Relaxed structures: Sr2YAsO6

One point defect at a time was put into Sr2YAsO6: O vacancy; Sr vacancy; Li interstitial. The perfect cell has 30 atoms. Its lattice was held, and the atoms relaxed.

Sr2YAsO6 (R-3), relaxed in r2SCAN:
{"group": "R-3", "cell": {"a": 5.697, "c": 13.804}, "sites": [["As", "3b", 0, 0, 0.5], ["O", "18f", 0.0321, 0.5598, 0.2434], ["Sr", "6c", 0, 0, 0.2516], ["Y", "3a", 0, 0, 0]]}

Sr2YAsO6 (R-3), relaxed in PBEsol:
{"group": "R-3", "cell": {"a": 5.684, "c": 13.733}, "sites": [["As", "3b", 0, 0, 0.5], ["O", "18f", 0.0313, 0.5645, 0.244], ["Sr", "6c", 0, 0, 0.2522], ["Y", "3a", 0, 0, 0]]}

Sr2YAsO6 (R-3), relaxed in r2SCAN+D3(BJ):
{"group": "R-3", "cell": {"a": 5.68, "c": 13.756}, "sites": [["As", "3b", 0, 0, 0.5], ["O", "18f", 0.032, 0.5603, 0.2435], ["Sr", "6c", 0, 0, 0.2516], ["Y", "3a", 0, 0, 0]]}

A neutral O vacancy in Sr2YAsO6 (R-3), 30-atom cell, relaxed in r2SCAN:
29
Lattice="-5.6968 0 0 2.8484 4.9336 0 0 0 -13.8044" pbc="T T T"
Y -5.686 0.009 -13.799
O -1.335 3.77 -12.73
Sr -2.839 1.638 -12.641
O 0.268 1.748 -12.502
O 1.236 4.172 -12.511
As -0.06 3.265 -11.511
O -0.385 4.789 -10.565
O -1.357 2.351 -10.524
O 1.218 2.765 -10.32
Sr 2.695 4.89 -10.275
Y -3.009 1.565 -9.2
Sr -0.197 3.212 -8.092
O -1.584 0.444 -7.996
O -4.69 0.722 -8.027
O -2.737 3.224 -7.831
As 2.736 4.87 -6.817
O -0.134 1.75 -5.938
Sr -2.776 1.633 -5.819
O -1.271 4.468 -5.742
Y 0.088 3.345 -4.548
O -3.935 2.28 -3.584
Sr -5.5 0.075 -3.448
O -2.361 0.238 -3.352
O -1.385 2.661 -3.173
As -2.741 1.709 -2.31
O -4.09 0.78 -1.411
O -3.106 3.205 -1.318
O -1.522 1.153 -1.078
Sr 0.036 3.326 -1.073

A neutral O vacancy in Sr2YAsO6 (R-3), 30-atom cell, relaxed in PBEsol:
29
Lattice="-5.684 0 0 2.842 4.9225 0 0 0 -13.7334" pbc="T T T"
Y -5.673 0.007 -13.727
O -1.348 3.737 -12.675
Sr -2.827 1.629 -12.577
O 0.3 1.743 -12.451
O 1.223 4.195 -12.451
As -0.06 3.256 -11.451
O -1.346 2.309 -10.466
O -0.419 4.777 -10.503
O 1.231 2.777 -10.257
Sr 2.683 4.877 -10.208
Y -3.002 1.556 -9.151
Sr -0.196 3.198 -8.056
O -1.604 0.413 -7.956
O -4.692 0.745 -7.997
O -2.704 3.206 -7.79
As 2.733 4.859 -6.773
O -0.164 1.755 -5.906
Sr -2.762 1.629 -5.788
O -1.262 4.483 -5.703
Y 0.089 3.343 -4.524
O -3.937 2.259 -3.582
Sr -5.477 0.078 -3.433
O -2.319 0.243 -3.353
O -1.385 2.694 -3.154
As -2.733 1.706 -2.3
O -4.072 0.745 -1.405
O -3.129 3.198 -1.303
O -1.501 1.168 -1.064
Sr 0.03 3.314 -1.057

A neutral O vacancy in Sr2YAsO6 (R-3), 30-atom cell, relaxed in r2SCAN+D3(BJ):
29
Lattice="-5.6801 0 0 2.8401 4.9191 0 0 0 -13.7556" pbc="T T T"
Y -5.667 0.011 -13.751
O -1.329 3.753 -12.69
Sr -2.831 1.633 -12.595
O 1.236 4.152 -12.471
O 0.266 1.734 -12.444
As -0.061 3.256 -11.469
O -1.358 2.352 -10.479
O -0.384 4.784 -10.536
O 1.212 2.763 -10.275
Sr 2.686 4.877 -10.241
Y -3.004 1.56 -9.163
Sr -0.199 3.202 -8.066
O -1.583 0.439 -7.963
O -4.681 0.712 -8.001
O -2.737 3.211 -7.792
As 2.721 4.851 -6.784
O -0.134 1.74 -5.921
Sr -2.763 1.63 -5.794
O -1.276 4.454 -5.722
Y 0.098 3.339 -4.542
O -3.922 2.27 -3.576
Sr -5.48 0.076 -3.44
O -2.354 0.231 -3.335
O -1.374 2.648 -3.171
As -2.729 1.707 -2.303
O -4.077 0.785 -1.401
O -3.093 3.205 -1.324
O -1.515 1.156 -1.071
Sr 0.04 3.319 -1.077

A neutral Sr vacancy in Sr2YAsO6 (R-3), 30-atom cell, spin-polarized, relaxed in r2SCAN:
29
Lattice="-5.6968 0 0 2.8484 4.9336 0 0 0 -13.8044" pbc="T T T"
Y 0 0 -13.721
Sr -2.848 1.645 -12.652
O 0.226 1.853 -12.635
O -1.356 3.811 -12.635
O 1.13 4.203 -12.635
As 0 3.289 -11.562
O -1.194 2.428 -10.498
O 1.343 2.686 -10.498
O -0.149 4.753 -10.498
Y -2.848 1.645 -9.245
Sr 0 3.289 -8.165
O -1.421 0.607 -7.883
O -4.461 0.927 -7.883
O -2.664 3.4 -7.883
As 0 0 -6.91
O -0.194 1.481 -5.816
O 1.663 4.025 -5.816
O -1.469 4.361 -5.816
Sr -2.848 1.645 -5.745
Y 0 3.289 -4.599
Sr 0 0 -3.43
O -2.635 0.155 -3.338
O -4.245 2.204 -3.338
O -1.665 2.574 -3.338
As -2.848 1.645 -2.278
O -4.035 0.715 -1.227
O -1.45 1.081 -1.227
O -3.06 3.137 -1.227
Sr 0 3.289 -1.15

A neutral Sr vacancy in Sr2YAsO6 (R-3), 30-atom cell, spin-polarized, relaxed in PBEsol:
29
Lattice="-5.684 0 0 2.842 4.9225 0 0 0 -13.7334" pbc="T T T"
Y 0 0 -13.65
Sr -2.842 1.641 -12.581
O 0.249 1.849 -12.585
O -1.365 3.783 -12.585
O 1.117 4.213 -12.585
As 0 3.282 -11.491
O -1.195 2.406 -10.437
O 1.356 2.684 -10.437
O -0.16 4.755 -10.437
Y -2.842 1.641 -9.207
Sr 0 3.282 -8.148
O -1.44 0.585 -7.84
O -4.457 0.955 -7.84
O -2.629 3.383 -7.84
As 0 0 -6.874
O -0.223 1.479 -5.773
O 1.673 3.99 -5.773
O -1.449 4.376 -5.773
Sr -2.842 1.641 -5.721
Y 0 3.282 -4.575
Sr 0 0 -3.419
O -2.601 0.15 -3.329
O -4.253 2.177 -3.329
O -1.672 2.595 -3.329
As -2.842 1.641 -2.267
O -4.018 0.689 -1.215
O -1.429 1.099 -1.215
O -3.079 3.135 -1.215
Sr 0 3.282 -1.129

A neutral Sr vacancy in Sr2YAsO6 (R-3), 30-atom cell, spin-polarized, relaxed in r2SCAN+D3(BJ):
29
Lattice="-5.6801 0 0 2.8401 4.9191 0 0 0 -13.7556" pbc="T T T"
Y 0 0 -13.672
Sr -2.84 1.64 -12.608
O 0.233 1.847 -12.59
O -1.357 3.794 -12.59
O 1.124 4.197 -12.59
As 0 3.279 -11.52
O -1.185 2.412 -10.459
O 1.344 2.687 -10.459
O -0.159 4.74 -10.459
Y -2.84 1.64 -9.213
Sr 0 3.279 -8.133
O -1.418 0.603 -7.858
O -4.449 0.927 -7.858
O -2.653 3.389 -7.858
As 0 0 -6.887
O -0.196 1.477 -5.796
O 1.659 4.011 -5.796
O -1.463 4.35 -5.796
Sr -2.84 1.64 -5.722
Y 0 3.279 -4.582
Sr 0 0 -3.417
O -2.624 0.154 -3.328
O -4.235 2.195 -3.328
O -1.662 2.57 -3.328
As -2.84 1.64 -2.27
O -4.023 0.71 -1.221
O -1.443 1.081 -1.221
O -3.054 3.129 -1.221
Sr 0 3.279 -1.147

A neutral Li interstitial in Sr2YAsO6 (R-3), 30-atom cell, spin-polarized, relaxed in r2SCAN:
31
Lattice="-5.6968 0 0 2.8484 4.9336 0 0 0 -13.8044" pbc="T T T"
Y 2.841 4.93 -13.797
Sr -2.871 1.636 -12.7
O -1.42 3.729 -12.663
O 1.135 4.193 -12.642
O 0.235 1.733 -12.478
As -0.035 3.297 -11.553
O -0.337 4.842 -10.614
O -1.233 2.413 -10.454
Sr -0.109 0.065 -10.373
O 1.345 2.871 -10.44
Y -2.915 1.634 -9.286
Sr -0.339 3.441 -8.279
O -4.634 0.928 -8.218
O -1.6 0.379 -8.026
O -2.73 3.147 -7.755
Li 1.412 2.447 -6.9
As 2.835 4.927 -6.895
O -0.141 1.773 -6.03
O -1.264 4.546 -5.761
O 1.768 3.998 -5.577
Sr -2.53 1.491 -5.503
Y 0.051 3.294 -4.505
O -4.205 2.056 -3.352
Sr -2.753 4.864 -3.419
O -1.629 2.517 -3.333
O -2.524 0.087 -3.177
As -2.828 1.631 -2.236
O -3.101 3.194 -1.311
O -4 0.734 -1.15
O -1.445 1.199 -1.125
Sr 0.006 3.292 -1.09

A neutral Li interstitial in Sr2YAsO6 (R-3), 30-atom cell, spin-polarized, relaxed in PBEsol:
31
Lattice="-5.684 0 0 2.842 4.9225 0 0 0 -13.7334" pbc="T T T"
Y 2.834 4.919 -13.726
Sr -2.863 1.626 -12.636
O -1.433 3.701 -12.605
O 1.121 4.222 -12.573
O 0.269 1.73 -12.434
As -0.036 3.282 -11.494
O -0.377 4.815 -10.532
O -1.228 2.356 -10.404
O 1.358 2.873 -10.381
Sr -0.112 0.055 -10.316
Y -2.913 1.617 -9.228
Sr -0.333 3.407 -8.265
O -4.664 0.976 -8.185
O -1.625 0.356 -7.966
O -2.697 3.153 -7.738
Li 1.415 2.466 -6.858
As 2.837 4.92 -6.858
O -0.157 1.763 -5.981
O -1.234 4.558 -5.755
Sr -2.523 1.503 -5.459
O 1.806 3.944 -5.531
Y 0.054 3.297 -4.49
Sr -2.748 4.859 -3.401
O -4.219 2.042 -3.336
O -1.633 2.557 -3.317
O -2.485 0.099 -3.186
As -2.824 1.632 -2.225
O -3.127 3.185 -1.285
O -3.979 0.693 -1.145
O -1.425 1.213 -1.115
Sr 0.004 3.288 -1.083

A neutral Li interstitial in Sr2YAsO6 (R-3), 30-atom cell, spin-polarized, relaxed in r2SCAN+D3(BJ):
31
Lattice="-5.6801 0 0 2.8401 4.9191 0 0 0 -13.7556" pbc="T T T"
Y 2.832 4.916 -13.748
Sr -2.862 1.63 -12.653
O -1.42 3.716 -12.616
O 1.127 4.192 -12.594
O 0.243 1.732 -12.442
As -0.035 3.283 -11.512
O -0.346 4.817 -10.565
O -1.227 2.388 -10.421
O 1.346 2.861 -10.407
Sr -0.108 0.056 -10.336
Y -2.909 1.622 -9.252
Sr -0.333 3.414 -8.25
O -4.645 0.955 -8.193
O -1.612 0.375 -7.976
O -2.72 3.147 -7.744
Li 1.408 2.439 -6.875
As 2.827 4.912 -6.871
O -0.142 1.757 -5.992
O -1.244 4.535 -5.762
O 1.786 3.958 -5.553
Sr -2.526 1.503 -5.484
Y 0.053 3.291 -4.49
Sr -2.746 4.859 -3.407
O -4.198 2.053 -3.337
O -1.626 2.527 -3.317
O -2.507 0.097 -3.176
As -2.819 1.63 -2.228
O -3.099 3.181 -1.298
O -3.984 0.721 -1.15
O -1.436 1.198 -1.124
Sr 0.007 3.283 -1.088
